Relaxed structures: SnPt2S2Se4

In a sheet of SnPt2S2Se4, a fraction x of the Se atoms was replaced by Te. Every composition used one cell of 9 atoms with 4 of these sites, and the atoms and the in-plane lattice relaxed.

A sheet of SnPt2S2Se4, relaxed in r2SCAN (VASP):
9
Lattice="6.3715 0 0 -3.1858 5.5269 0 0 0 15.9026" pbc="T T F"
Se 4.093 0.016 6.53
Se 1.126 1.954 6.512
S -2.034 3.561 6.686
Pt 3.186 1.879 7.951
Pt 0 3.679 7.951
Sn 3.186 5.487 7.951
S 2.034 3.561 9.216
Se 2.278 0.016 9.373
Se -1.126 1.954 9.391

A sheet of SnPt2S2Se4, relaxed in PBEsol (Quantum ESPRESSO):
9
Lattice="6.3429 0 0 -3.1715 5.5023 0 0 0 15.9026" pbc="T T F"
Se 4.062 0.016 6.539
Se 1.127 1.953 6.519
S -2.018 3.535 6.697
Pt 3.171 1.873 7.951
Pt 0 3.662 7.951
Sn 3.171 5.464 7.951
S 2.018 3.535 9.206
Se 2.281 0.016 9.364
Se -1.127 1.953 9.383

A sheet of SnPt2S2Se4, relaxed in LDA (GPAW):
9
Lattice="6.2942 0 0 -3.1471 5.4605 0 0 0 15.9026" pbc="T T F"
Se 4.032 0.016 6.546
Se 1.117 1.937 6.527
S -2.003 3.509 6.704
Pt 3.147 1.859 7.951
Pt 0 3.634 7.951
Sn 3.147 5.424 7.951
S 2.003 3.509 9.198
Se 2.262 0.016 9.357
Se -1.117 1.937 9.376

A sheet of SnPt2S2Se4, relaxed in LAK (VASP):
9
Lattice="6.4433 0 0 -3.2216 5.5881 0 0 0 15.9026" pbc="T T F"
Se 4.143 0.019 6.528
Se 1.135 1.97 6.509
S -2.058 3.608 6.685
Pt 3.222 1.898 7.951
Pt 0 3.72 7.951
Sn 3.222 5.541 7.951
S 2.058 3.608 9.217
Se 2.3 0.019 9.374
Se -1.135 1.97 9.393

A sheet of SnPt2S2TeSe3, relaxed in r2SCAN (VASP):
9
Lattice="6.4466 0.0019 0 -3.2217 5.5922 0 0 0 15.9587" pbc="T T F"
Se 1.156 1.959 6.525
Se 4.109 0.02 6.571
S -2.038 3.621 6.697
Sn 3.196 5.549 7.915
Pt 3.228 1.927 7.972
Pt 0.01 3.702 7.972
S 2.058 3.61 9.207
Se 5.307 1.974 9.381
Te 2.319 0.017 9.575

A sheet of SnPt2S2TeSe3, relaxed in PBEsol (Quantum ESPRESSO):
9
Lattice="6.4103 0.0013 0 -3.204 5.568 0 0 0 15.9587" pbc="T T F"
Se 1.155 1.962 6.531
Se 4.068 0.02 6.58
S -2.019 3.592 6.706
Sn 3.18 5.527 7.914
Pt 3.213 1.925 7.968
Pt 0.012 3.681 7.968
S 2.043 3.588 9.194
Se 5.274 1.969 9.372
Te 2.309 0.017 9.581

A sheet of SnPt2S2TeSe3, relaxed in LDA (GPAW):
9
Lattice="6.3637 0.0017 0 -3.1804 5.5178 0 0 0 15.9587" pbc="T T F"
Se 1.146 1.941 6.54
Se 4.043 0.02 6.586
S -2.005 3.562 6.716
Sn 3.156 5.478 7.916
Pt 3.187 1.903 7.971
Pt 0.01 3.652 7.971
S 2.027 3.556 9.192
Se 5.235 1.951 9.37
Te 2.3 0.017 9.552

A sheet of SnPt2S2TeSe3, relaxed in LAK (VASP):
9
Lattice="6.5241 0.0052 0 -3.2575 5.6577 0 0 0 15.9587" pbc="T T F"
Se 1.168 1.972 6.521
Se 4.166 0.024 6.571
S -2.061 3.677 6.693
Sn 3.236 5.609 7.915
Pt 3.266 1.946 7.973
Pt 0.011 3.749 7.973
S 2.084 3.659 9.205
Se 5.373 2 9.383
Te 2.347 0.021 9.581

A sheet of SnPt2S2Te2Se2, relaxed in r2SCAN (VASP):
9
Lattice="6.5188 0 0 -3.2594 5.6594 0 0 0 16.0026" pbc="T T F"
Te 1.136 2.019 6.377
Se 4.196 0.039 6.602
S -2.068 3.623 6.784
Pt 3.259 1.92 8.001
Pt 0 3.801 8.001
Sn 3.259 5.555 8.001
S 2.068 3.623 9.219
Se 2.323 0.039 9.401
Te -1.136 2.019 9.625

A sheet of SnPt2S2Te2Se2, relaxed in PBEsol (Quantum ESPRESSO):
9
Lattice="6.4878 0 0 -3.2439 5.6279 0 0 0 16.0026" pbc="T T F"
Te 1.131 2.008 6.371
Se 4.165 0.04 6.612
S -2.051 3.593 6.797
Pt 3.244 1.912 8.001
Pt 0 3.789 8.001
Sn 3.244 5.53 8.001
S 2.051 3.593 9.206
Se 2.323 0.04 9.39
Te -1.131 2.008 9.632

A sheet of SnPt2S2Te2Se2, relaxed in LDA (GPAW):
9
Lattice="6.4254 0 0 -3.2127 5.5822 0 0 0 16.0026" pbc="T T F"
Te 1.124 1.998 6.401
Se 4.127 0.038 6.615
S -2.033 3.564 6.798
Pt 3.213 1.896 8.001
Pt 0 3.749 8.001
Sn 3.213 5.484 8.001
S 2.033 3.564 9.204
Se 2.299 0.038 9.388
Te -1.124 1.998 9.602

A sheet of SnPt2S2Te2Se2, relaxed in LAK (VASP):
9
Lattice="6.6011 0 0 -3.3006 5.7312 0 0 0 16.0026" pbc="T T F"
Te 1.147 2.041 6.369
Se 4.252 0.044 6.599
S -2.096 3.676 6.786
Pt 3.301 1.94 8.001
Pt 0 3.846 8.001
Sn 3.301 5.619 8.001
S 2.096 3.676 9.216
Se 2.349 0.044 9.404
Te -1.147 2.041 9.633

A sheet of SnPt2S2Te3Se, relaxed in r2SCAN (VASP):
9
Lattice="6.5965 0.0057 0 -3.2933 5.726 0 0 0 16.0464" pbc="T T F"
Te 1.165 2.024 6.39
Se 4.215 0.048 6.634
S -2.069 3.685 6.787
Pt 3.304 1.974 8.014
Pt 0.016 3.827 8.014
Sn 3.268 5.616 7.964
S 2.095 3.673 9.204
Te 2.37 0.04 9.594
Te -1.151 2.04 9.61

A sheet of SnPt2S2Te3Se, relaxed in PBEsol (Quantum ESPRESSO):
9
Lattice="6.5579 0.0044 0 -3.2751 5.6937 0 0 0 16.0464" pbc="T T F"
Te 1.159 2.012 6.382
Se 4.173 0.049 6.645
S -2.049 3.652 6.799
Pt 3.286 1.971 8.009
Pt 0.019 3.808 8.01
Sn 3.25 5.589 7.963
S 2.078 3.646 9.188
Te 2.357 0.04 9.598
Te -1.143 2.024 9.615

A sheet of SnPt2S2Te3Se, relaxed in LDA (GPAW):
9
Lattice="6.4976 0.0056 0 -3.2439 5.6407 0 0 0 16.0464" pbc="T T F"
Te 1.152 2.001 6.413
Se 4.139 0.046 6.647
S -2.032 3.619 6.802
Pt 3.254 1.947 8.013
Pt 0.016 3.769 8.014
Sn 3.22 5.538 7.964
S 2.06 3.612 9.192
Te 2.343 0.039 9.574
Te -1.137 2.013 9.59

A sheet of SnPt2S2Te3Se, relaxed in LAK (VASP):
9
Lattice="6.6861 0.0093 0 -3.335 5.8025 0 0 0 16.0464" pbc="T T F"
Te 1.177 2.044 6.381
Se 4.281 0.056 6.632
S -2.097 3.749 6.786
Pt 3.347 1.996 8.013
Pt 0.017 3.876 8.013
Sn 3.314 5.684 7.969
S 2.124 3.726 9.199
Te 2.407 0.045 9.599
Te -1.166 2.071 9.616

A sheet of SnPt2S2Te4, relaxed in r2SCAN (VASP):
9
Lattice="6.6819 0 0 -3.3409 5.7985 0 0 0 16.0903" pbc="T T F"
Te 4.249 0.044 6.491
Te 1.18 2.046 6.451
S -2.099 3.735 6.846
Pt 3.341 2.022 8.045
Pt 0 3.853 8.045
Sn 3.341 5.67 8.045
S 2.099 3.735 9.245
Te 2.433 0.044 9.6
Te 5.502 2.046 9.64

A sheet of SnPt2S2Te4, relaxed in PBEsol (Quantum ESPRESSO):
9
Lattice="6.6379 0 0 -3.3189 5.7702 0 0 0 16.0903" pbc="T T F"
Te 1.171 2.032 6.445
Te 4.213 0.046 6.487
S -2.078 3.708 6.861
Pt 3.319 2.03 8.045
Pt 0 3.831 8.045
Sn 3.319 5.648 8.045
S 2.078 3.708 9.229
Te 2.425 0.046 9.603
Te 5.467 2.032 9.645

A sheet of SnPt2S2Te4, relaxed in LDA (GPAW):
9
Lattice="6.5776 0 0 -3.2888 5.7059 0 0 0 16.0903" pbc="T T F"
Te 4.17 0.043 6.509
Te 1.166 2.017 6.471
S -2.061 3.667 6.859
Pt 3.289 1.994 8.045
Pt 0 3.79 8.045
Sn 3.289 5.586 8.045
S 2.061 3.667 9.232
Te 2.407 0.043 9.581
Te 5.412 2.017 9.619

A sheet of SnPt2S2Te4, relaxed in LAK (VASP):
9
Lattice="6.7797 0 0 -3.3898 5.8824 0 0 0 16.0903" pbc="T T F"
Te 1.196 2.074 6.444
Te 4.31 0.049 6.487
S -2.127 3.799 6.845
Pt 3.39 2.043 8.045
Pt 0 3.909 8.045
Sn 3.39 5.735 8.045
S 2.127 3.799 9.246
Te 2.469 0.049 9.603
Te 5.583 2.074 9.646
